Relaxed structures: LaTiO3

In LaTiO3, one Ti atom in 8 was replaced by Ni, Ru or Pt. All runs used one cell of 40 atoms, in which the atoms and the lattice relaxed.

LaTiO3 (Pnma), relaxed in r2SCAN+rVV10:
{"group": "Pnma", "cell": {"a": 5.574, "b": 7.869, "c": 5.551}, "sites": [["La", "4c", 0.0357, 0.75, 0.4955], ["O", "4c", 0.0079, 0.25, 0.0612], ["O", "8d", 0.2141, 0.0325, 0.7134], ["Ti", "4a", 0, 0, 0]]}

Ni substituting for Ti in LaTiO3 (Pnma), 1 in 8, spin-polarized, relaxed in PBEsol (doubtful):
40
Lattice="-5.5798 -0.0094 -5.526 5.5697 0.0155 -5.5158 -0.0175 -7.8268 0.0043" pbc="T T T"
O 0.048 -5.924 -10.567
O -1.233 -0.335 -9.484
O -1.227 -3.531 -9.359
La 0.242 -1.972 -8.332
La -0.186 -5.853 -8.24
O -2.961 -1.948 -7.914
O 2.805 -1.945 -7.896
O 1.177 -7.586 -7.09
O 1.13 -4.112 -7.14
O -1.603 -7.564 -6.706
O 3.969 -7.491 -6.71
O 3.857 -4.25 -6.686
O -1.641 -4.158 -6.658
O -0.094 -1.952 -5.842
La -3.102 -5.816 -5.577
La 2.586 -5.861 -5.508
Ti -0.014 -3.91 -5.519
La -2.614 -1.959 -5.529
La 3.074 -2.005 -5.461
Ti -0.005 0.003 -5.521
O 0.067 -5.868 -5.195
O 1.613 -3.663 -4.38
O -3.885 -3.571 -4.351
O -3.997 -0.33 -4.328
O 1.576 -0.257 -4.332
O -1.157 -3.709 -3.897
O -1.205 -0.234 -3.947
O -2.833 -5.876 -3.142
O 2.933 -5.873 -3.123
Ti -2.799 -3.918 -2.761
Ti 2.776 -3.906 -2.756
La 0.158 -1.968 -2.798
Ti -2.79 -0.005 -2.763
Ti 2.785 0.008 -2.758
La -0.27 -5.849 -2.705
O 1.199 -4.289 -1.679
O 1.205 -7.486 -1.554
O -0.075 -1.896 -0.47
Ni -0.009 -3.913 0.002
Ti 0 0 0

Ru substituting for Ti in LaTiO3 (Pnma), 1 in 8, spin-polarized, relaxed in PBEsol (doubtful):
40
Lattice="-5.5822 -0.0173 -5.5258 5.5747 0.0221 -5.5183 -0.0277 -7.836 0.0034" pbc="T T T"
O 0.016 -5.927 -10.582
O -1.218 -0.324 -9.478
O -1.213 -3.568 -9.375
La 0.251 -1.959 -8.325
La -0.216 -5.86 -8.222
O -2.929 -1.963 -7.922
O 2.787 -1.946 -7.901
O 1.165 -7.587 -7.098
O 1.145 -4.137 -7.136
O -1.62 -7.571 -6.7
O 3.958 -7.513 -6.702
O -1.642 -4.176 -6.666
O 3.88 -4.249 -6.681
O -0.088 -1.955 -5.849
La -3.1 -5.842 -5.574
La 2.562 -5.877 -5.51
Ti -0.018 -3.916 -5.52
La -2.597 -1.954 -5.531
La 3.065 -1.989 -5.467
Ti -0.004 0.002 -5.522
O 0.053 -5.876 -5.191
O 1.607 -3.656 -4.374
O -3.915 -3.582 -4.36
O -3.993 -0.318 -4.339
O 1.585 -0.26 -4.34
O -1.18 -3.694 -3.905
O -1.2 -0.244 -3.943
O -2.823 -5.885 -3.14
O 2.894 -5.869 -3.119
Ti -2.805 -3.927 -2.761
Ti 2.774 -3.907 -2.757
La 0.181 -1.971 -2.819
Ti -2.791 -0.009 -2.763
Ti 2.787 0.011 -2.759
La -0.286 -5.872 -2.716
O 1.178 -4.263 -1.666
O 1.183 -7.507 -1.563
O -0.051 -1.904 -0.458
Ru -0.014 -3.918 0.002
Ti 0 0 0

Ru substituting for Ti in LaTiO3 (Pnma), 1 in 8, spin-polarized, relaxed in r2SCAN+rVV10:
40
Lattice="-5.5881 -0.0066 -5.5858 5.5893 0.0047 -5.5871 -0.008 -7.8786 -0.0014" pbc="T T T"
O 0.045 -5.975 -10.723
O -1.177 -0.321 -9.567
O -1.215 -3.6 -9.499
La -0.222 -5.899 -8.356
La 0.235 -1.985 -8.446
O -2.868 -1.982 -7.961
O 2.758 -1.97 -7.961
O 1.183 -7.579 -7.204
O 1.171 -4.235 -7.215
O -1.627 -7.576 -6.778
O 3.961 -7.554 -6.773
O 3.911 -4.269 -6.795
O -1.628 -4.249 -6.762
O -0.056 -1.976 -5.996
La -3.068 -5.888 -5.627
La 2.572 -5.905 -5.609
Ti -0.003 -3.94 -5.587
La -2.579 -1.976 -5.566
Ti 0.001 -0.001 -5.586
La 3.062 -1.993 -5.547
O 0.049 -5.904 -5.178
O -3.917 -3.612 -4.379
O 1.621 -3.631 -4.413
O -3.967 -0.327 -4.401
O 1.62 -0.304 -4.396
O -1.178 -3.646 -3.96
O -1.189 -0.301 -3.97
O -2.765 -5.911 -3.213
O 2.862 -5.899 -3.213
Ti -2.798 -3.943 -2.794
Ti 2.791 -3.937 -2.794
La 0.215 -1.982 -2.818
Ti -2.794 -0.003 -2.793
Ti 2.795 0.002 -2.794
La -0.242 -5.896 -2.728
O 1.208 -4.281 -1.676
O 1.17 -7.559 -1.607
O -0.052 -1.906 -0.452
Ru -0.004 -3.939 -0.001
Ti 0 0 0

Pt substituting for Ti in LaTiO3 (Pnma), 1 in 8, relaxed in r2SCAN:
40
Lattice="-5.6097 -0.0377 -5.5783 5.709 -0.0109 -5.6787 -0.0189 -7.9173 -0.0344" pbc="T T T"
O 0.181 -6.141 -10.722
O -1.217 -0.449 -9.69
O -1.244 -3.383 -9.286
La 0.367 -1.968 -8.45
La -0.042 -5.942 -8.391
O 3.032 -1.998 -8.064
O -3.103 -1.997 -7.993
O 1.172 -4.121 -7.333
O 1.292 -7.756 -7.244
O 4.106 -7.554 -6.954
O -1.525 -7.73 -6.899
O 3.901 -4.425 -6.915
O -1.658 -4.213 -6.715
O -0.055 -2.004 -5.886
La -3.099 -5.902 -5.718
La 2.69 -5.998 -5.643
Ti 0.04 -3.983 -5.646
La 3.179 -2.064 -5.574
La -2.61 -1.967 -5.649
Ti 0.05 -0.024 -5.629
O 0.135 -5.962 -5.405
O 1.738 -3.753 -4.576
O -3.821 -3.541 -4.377
O 1.606 -0.236 -4.392
O -4.026 -0.412 -4.338
O -1.091 -3.845 -3.958
O -1.211 -0.21 -4.048
O 3.183 -5.969 -3.298
O -2.952 -5.968 -3.227
Ti 2.845 -3.964 -2.857
La 0.122 -2.023 -2.9
La -0.286 -5.998 -2.841
Ti -2.814 -3.977 -2.806
Ti -2.805 -0.019 -2.789
Ti 2.854 -0.005 -2.839
O 1.324 -4.583 -2.005
O 1.297 -7.517 -1.601
O -0.1 -1.825 -0.57
Pt -0.009 -3.959 -0.017
Ti 0 0 0

Pt substituting for Ti in LaTiO3 (Pnma), 1 in 8, relaxed in PBEsol:
40
Lattice="-5.5844 -0.0292 -5.5177 5.6886 -0.0171 -5.6225 -0.0087 -7.857 -0.0326" pbc="T T T"
O 0.224 -6.068 -10.613
O -1.188 -0.427 -9.577
O -1.246 -3.317 -9.216
La 0.39 -1.956 -8.371
La -0.041 -5.909 -8.298
O 3.018 -1.987 -7.995
O -3.092 -1.982 -7.896
O 1.183 -4.094 -7.26
O 1.294 -7.7 -7.178
O 4.095 -7.501 -6.864
O -1.518 -7.663 -6.817
O 3.903 -4.38 -6.816
O -1.632 -4.183 -6.657
O -0.046 -1.988 -5.828
La -3.07 -5.869 -5.66
La 2.659 -5.949 -5.591
Ti 0.048 -3.952 -5.586
La -2.564 -1.954 -5.582
Ti 0.052 -0.023 -5.57
La 3.166 -2.034 -5.513
O 0.142 -5.916 -5.345
O 1.728 -3.72 -4.516
O -3.807 -3.523 -4.357
O 1.614 -0.24 -4.356
O -3.999 -0.402 -4.309
O -1.199 -0.204 -3.995
O -1.087 -3.809 -3.913
O 3.188 -5.921 -3.277
O -2.923 -5.916 -3.178
La 0.137 -1.994 -2.875
La -0.294 -5.947 -2.802
Ti -2.797 -3.943 -2.775
Ti 2.84 -3.937 -2.828
Ti -2.792 -0.015 -2.759
Ti 2.844 -0.009 -2.811
O 1.342 -4.586 -1.957
O 1.284 -7.477 -1.596
O -0.128 -1.835 -0.56
Pt -0.004 -3.929 -0.016
Ti 0 0 0

Pt substituting for Ti in LaTiO3 (Pnma), 1 in 8, relaxed in r2SCAN+rVV10:
40
Lattice="-5.581 -0.0508 -5.5774 5.672 -0.0007 -5.6702 -0.0352 -7.8921 -0.0367" pbc="T T T"
O 0.133 -6.12 -10.713
O -1.224 -0.457 -9.696
O -1.225 -3.405 -9.27
La -0.053 -5.915 -8.382
La 0.346 -1.952 -8.432
O 3.019 -1.989 -8.053
O -3.085 -2 -8
O 1.16 -4.101 -7.319
O 1.275 -7.733 -7.227
O 4.069 -7.53 -6.956
O -1.529 -7.714 -6.907
O 3.881 -4.422 -6.922
O -1.67 -4.202 -6.708
O -0.057 -1.999 -5.876
La -3.092 -5.892 -5.712
La -2.618 -1.967 -5.651
La 2.674 -5.977 -5.633
Ti 0.028 -3.972 -5.642
La 3.148 -2.052 -5.573
Ti 0.045 -0.026 -5.624
O 0.113 -5.944 -5.408
O 1.726 -3.742 -4.576
O -3.825 -3.521 -4.363
O 1.585 -0.23 -4.378
O -4.013 -0.413 -4.329
O -1.219 -0.211 -4.058
O -1.104 -3.843 -3.965
O 3.141 -5.943 -3.285
O -2.963 -5.954 -3.232
La -0.29 -5.991 -2.852
Ti 2.818 -3.946 -2.853
La 0.108 -2.029 -2.902
Ti -2.808 -3.971 -2.807
Ti -2.79 -0.025 -2.789
Ti 2.836 0 -2.835
O 1.28 -4.539 -2.015
O 1.28 -7.487 -1.588
O -0.078 -1.823 -0.572
Pt -0.018 -3.946 -0.018
Ti 0 0 0

Pt substituting for Ti in LaTiO3 (Pnma), 1 in 8, relaxed in HSE06:
40
Lattice="-5.6797 -0.0966 -5.6781 5.6791 0.0389 -5.6791 -0.0957 -7.7981 -0.0425" pbc="T T T"
O -0.132 -6.022 -10.851
O -1.397 -0.501 -9.873
O -1.306 -3.436 -9.27
La -0.167 -5.817 -8.465
La 0.266 -1.903 -8.543
O -3.221 -2.007 -8.156
O 3.057 -1.96 -8.034
O 0.997 -3.984 -7.441
O 1.206 -7.66 -7.248
O -1.57 -7.695 -7.071
O 4.035 -7.445 -7.063
O 3.623 -4.525 -7.038
O -1.811 -4.129 -6.734
O -0.135 -1.991 -5.869
La -3.337 -5.709 -5.775
La -2.736 -1.855 -5.793
Ti -0.048 -3.928 -5.7
Ti 0 -0.029 -5.679
La 2.64 -6.001 -5.607
La 3.241 -2.147 -5.625
O 0.039 -5.865 -5.53
O 1.714 -3.727 -4.666
O -3.719 -3.331 -4.362
O -4.131 -0.411 -4.337
O 1.473 -0.161 -4.329
O -1.302 -0.196 -4.152
O -1.093 -3.872 -3.959
O -3.153 -5.895 -3.365
O 3.125 -5.849 -3.244
La -0.362 -5.953 -2.857
Ti -2.888 -3.947 -2.86
Ti 2.792 -3.88 -2.861
La 0.071 -2.039 -2.935
Ti -2.84 -0.048 -2.839
Ti 2.84 0.019 -2.84
O 1.21 -4.42 -2.129
O 1.301 -7.355 -1.527
O 0.035 -1.834 -0.549
Pt -0.048 -3.899 -0.021
Ti 0 0 0
